Relaxed structures: Mg3Zn2O5

Shear strain was applied to Mg3Zn2O5 between [001] and [100]. The strain is the decrease of the right angle between them, in hundredths of a radian. Indices refer to the conventional cell of the ordered crystal (I4/mmm). On the cubic axes of the simpler crystal in which Mg and Zn aren't told apart, [001] is of the type <100> and [100] is of the type <110>. Only the atoms relaxed in the strained cells.

Mg3Zn2O5 (I4/mmm), relaxed in LDA (SIESTA):
{"group": "I4/mmm", "cell": {"a": 2.969, "c": 20.947}, "sites": [["Mg", "2a", 0, 0, 0], ["Mg", "4e", 0, 0, 0.3995], ["O", "2b", 0, 0, 0.5], ["O", "4e", 0, 0, 0.0994], ["O", "4e", 0, 0, 0.3003], ["Zn", "4e", 0, 0, 0.2002]]}

Mg3Zn2O5 (I4/mmm), +1.8% shear strain between [001] and [100], relaxed in r2SCAN (VASP):
{"group": "C2/m", "cell": {"a": 21.326, "b": 2.991, "c": 2.991, "beta": 97.03}, "sites": [["Mg", "2a", 0, 0, 0], ["Mg", "4i", 0.0994, 0.5, 0.5965], ["O", "2d", 0, 0.5, 0.5], ["O", "4i", 0.0983, 0, 0.0957], ["O", "4i", 0.1987, 0.5, 0.6964], ["Zn", "4i", 0.1995, 0, 0.1973]]}

Mg3Zn2O5 (I4/mmm), +1.8% shear strain between [001] and [100], relaxed in PBEsol (VASP):
{"group": "C2/m", "cell": {"a": 21.338, "b": 2.997, "c": 2.997, "beta": 97.04}, "sites": [["Mg", "2a", 0, 0, 0], ["Mg", "4i", 0.0998, 0.5, 0.5972], ["O", "2d", 0, 0.5, 0.5], ["O", "4i", 0.0987, 0, 0.0963], ["O", "4i", 0.1991, 0.5, 0.697], ["Zn", "4i", 0.1998, 0, 0.1977]]}

Mg3Zn2O5 (I4/mmm), +1.8% shear strain between [001] and [100], relaxed in LDA (SIESTA):
{"group": "C2/m", "cell": {"a": 21.106, "b": 2.969, "c": 2.969, "beta": 97.06}, "sites": [["Mg", "2a", 0, 0, 0], ["Mg", "4i", 0.1005, 0.5, 0.5983], ["O", "2d", 0, 0.5, 0.5], ["O", "4i", 0.0994, 0, 0.0974], ["O", "4i", 0.1997, 0.5, 0.698], ["Zn", "4i", 0.2002, 0, 0.1986]]}

Mg3Zn2O5 (I4/mmm), +3.6% shear strain between [001] and [100], relaxed in r2SCAN (VASP):
{"group": "C2/m", "cell": {"a": 21.275, "b": 2.991, "c": 2.991, "beta": 96.02}, "sites": [["Mg", "2a", 0, 0, 0], ["Mg", "4i", 0.0994, 0.5, 0.594], ["O", "2d", 0, 0.5, 0.5], ["O", "4i", 0.0983, 0, 0.0934], ["O", "4i", 0.1987, 0.5, 0.6943], ["Zn", "4i", 0.1996, 0, 0.1954]]}

Mg3Zn2O5 (I4/mmm), +3.6% shear strain between [001] and [100], relaxed in PBEsol (VASP):
{"group": "C2/m", "cell": {"a": 21.287, "b": 2.997, "c": 2.998, "beta": 96.03}, "sites": [["Mg", "2a", 0, 0, 0], ["Mg", "4i", 0.0998, 0.5, 0.5946], ["O", "2d", 0, 0.5, 0.5], ["O", "4i", 0.0987, 0, 0.094], ["O", "4i", 0.1991, 0.5, 0.6949], ["Zn", "4i", 0.1998, 0, 0.1956]]}

Mg3Zn2O5 (I4/mmm), +3.6% shear strain between [001] and [100], relaxed in LDA (SIESTA):
{"group": "C2/m", "cell": {"a": 21.055, "b": 2.969, "c": 2.97, "beta": 96.04}, "sites": [["Mg", "2a", 0, 0, 0], ["Mg", "4i", 0.1005, 0.5, 0.5962], ["O", "2d", 0, 0.5, 0.5], ["O", "4i", 0.0994, 0, 0.0955], ["O", "4i", 0.1997, 0.5, 0.6964], ["Zn", "4i", 0.2002, 0, 0.1972]]}

Mg3Zn2O5 (I4/mmm), +5.4% shear strain between [001] and [100], relaxed in r2SCAN (VASP):
{"group": "C2/m", "cell": {"a": 21.226, "b": 2.991, "c": 2.992, "beta": 95.0}, "sites": [["Mg", "2a", 0, 0, 0], ["Mg", "4i", 0.0993, 0.5, 0.5917], ["O", "2d", 0, 0.5, 0.5], ["O", "4i", 0.0983, 0, 0.0912], ["O", "4i", 0.1986, 0.5, 0.6924], ["Zn", "4i", 0.1995, 0, 0.194]]}

Mg3Zn2O5 (I4/mmm), +5.4% shear strain between [001] and [100], relaxed in PBEsol (VASP):
{"group": "C2/m", "cell": {"a": 21.237, "b": 2.997, "c": 2.998, "beta": 95.01}, "sites": [["Mg", "2a", 0, 0, 0], ["Mg", "4i", 0.0998, 0.5, 0.5918], ["O", "2d", 0, 0.5, 0.5], ["O", "4i", 0.0987, 0, 0.0915], ["O", "4i", 0.1991, 0.5, 0.6926], ["Zn", "4i", 0.1998, 0, 0.1933]]}

Mg3Zn2O5 (I4/mmm), +5.4% shear strain between [001] and [100], relaxed in LDA (SIESTA):
{"group": "C2/m", "cell": {"a": 21.006, "b": 2.969, "c": 2.97, "beta": 95.02}, "sites": [["Mg", "2a", 0, 0, 0], ["Mg", "4i", 0.1005, 0.5, 0.5942], ["O", "2d", 0, 0.5, 0.5], ["O", "4i", 0.0994, 0, 0.0937], ["O", "4i", 0.1997, 0.5, 0.6948], ["Zn", "4i", 0.2002, 0, 0.1958]]}
